Magnetic moments of Er3V11B4 (P6/mmm)

The starting structure is that of Er3Co11B4 (P6/mmm), with Co replaced by V.

VASP relaxed the atoms and the lattice in PBE, with PBE PAW potentials (B, V_pv, Er_3), a 520 eV cutoff, Gaussian smearing of 0.1 eV and 6×6×3 k-points along the computed cell's own vectors. The spins are collinear and spin–orbit coupling is left out, so no moment has an orbital part. An atom's moment is the part within a sphere round it, so the atoms' moments needn't add up to the cell's.

Computing times, on virtual CPUs of a shared Intel Xeon server
Method | k-points | Work | Runs | Total CPU time
PBE (VASP) | 6×6×3 | 1 cell of 18 atoms, relaxed | 5 | 2.1 h
A total includes any relaxation, mostly from another method's geometry, and further runs for band edges, spin states, other properties or references, whose cells and meshes can differ.

The 4f electrons of Er are frozen in the core, as in Er³⁺, so no computed moment includes theirs. By Hund's rules the free ion has 9 μB, from spin and orbit together, and a crystal's field can lower that. The PBE formation energy is against the pure elements, each relaxed by the same method, and has no fitted corrections. In a test on known compounds, such values lay typically 0.05 eV per atom from measured enthalpies, and over 0.18 in one case of ten. It doesn't show whether the crystal is stable against other compounds.

Net spin moment of the 18-atom cell, without the 4f electrons of Er: PBE gives 0.01 μB
Formation energy: PBE gives −0.094 eV/atom
Volume: PBE gives 14.41 Å³ per atom

In PBE the state given has no atom with a moment of 0.1 μB or more, and no gap or one of under 0.1 eV. Its spins started with sizes of 2.5 μB on V. The crystal was first relaxed from a start with parallel spins, and two other patterns of signs were then tried at that geometry. Both ended with much the same moments as the first. An order that wasn't tried may lie lower. The relaxation kept the symmetry of the atoms and their starting spins. Any distortions of under 0.02 Å were then averaged out.

The crystal is hexagonal (P6/mmm). Its 18-atom cell in POSCAR format:
Er3V11B4
1.0
5.4092 0 0
-2.7046 4.6845 0
0 0 10.2343
B V Er
4 11 3
Direct
0.3333 0.6667 0.6544
0.6667 0.3333 0.6544
0.6667 0.3333 0.3456
0.3333 0.6667 0.3456
0.3333 0.6667 0
0.6667 0.3333 0
0.5 0 0.5
0 0.5 0.5
0.5 0.5 0.5
0.5 0 0.8083
0 0.5 0.8083
0.5 0.5 0.8083
0.5 0 0.1917
0 0.5 0.1917
0.5 0.5 0.1917
0 0 0
0 0 0.6579
0 0 0.3421

Spin moments in μB, without the 4f electrons of Er, in the same order of atoms:
PBE: 0.00 0.00 0.00 0.00 0.00 0.00 0.00 0.00 0.00 0.00 0.00 0.00 0.00 0.00 0.00 0.00 0.00 0.00